Computed properties of Cs3Cu3As2 (R-3m)

Cs3Cu3As2 was derived from K3Cu3As2 (R-3m) by replacing K by Cs.

How was it computed?
Structure relaxed by r2SCAN in our DFT code. Relaxed separately: the hybrid HSE06 (VASP), PBEsol (our DFT code) and the machine-learned potential PET-OMat-S.

Computing times, on virtual CPUs of a shared AMD EPYC server
Method | k-points | One run
r2SCAN (our DFT code) | 6×6×6 | 62 s on 1 CPU
PBEsol (our DFT code) | 6×6×6 | 48 s on 1 CPU
TM (VASP) | 6×6×6 | not given
r2SCAN+rVV10 (our DFT code) | 6×6×6 | 40 s on 1 CPU
DSH (VASP) | 3×3×3 | not given
HSE06 (VASP) | 3×3×3 | not given
PET-OMat-S | n/a | under 1 s on 1 CPU
One run is the wall time to compute the 8-atom cell from scratch, at fixed geometry with those k-points, plus any analysis of its bands, orbitals and charges, which differs between methods. One run of DSH (VASP) leaves out the run for its permittivity. Semilocal runs correct the energies, forces and stresses of HSE06 (VASP) for a coarse k-mesh, and a single run's time leaves them out.

The HSE06 k-mesh is coarse, which can put its gap about 0.05 eV off.

Where are the atoms?
The crystal is trigonal (R-3m). Its primitive cell in fractional coordinates:
a, b, c = 6.33, 6.33, 7.922 Å; α, β, γ = 90°, 113.55°, 60°
Cs 0 0 0
Cs 0.1796 0.4102 0.7694
Cs 0.8204 0.5898 0.2306
Cu 0.5 0 0.5
Cu 0.5 0.5 0.5
Cu 0 0 0.5
As 0.5299 0.2351 0.2948
As 0.4701 0.7649 0.7052

What does the calculation predict?
Property | r2SCAN | HSE06 | PBEsol | PET-OMat-S
Band gap (eV) | 1.48 | 2.06 | 1.22 | n/a
Formation energy (eV/atom) | −0.373 | −0.388 | −0.253 | −0.281
Volume per atom (Å³) | 30.49 | 31.14 | 28.87 | 31.24
Mean static permittivity | 11.6 | n/a | n/a | n/a
Bulk modulus (GPa) | n/a | n/a | 23 | 19
Harmonic-mean electron mass (m_e) | 0.523 | n/a | n/a | n/a
Harmonic-mean hole mass (m_e) | 1.00 | 0.89 | 0.93 | n/a
Long-wavelength refractive index | 2.51 | n/a | n/a | n/a
Shear modulus (GPa) | n/a | n/a | 8 | 5

In r2SCAN the valence edge is mainly As p and Cu d; the conduction edge is mainly Cs d and Cu p. The hybrid DSH in the program VASP disagrees on the band gap, giving 2.60 eV.

What is known of its stability?
At 0 K, r2SCAN finds no imaginary vibration at the zone centre, though PBEsol finds a vibration that is very soft or unstable.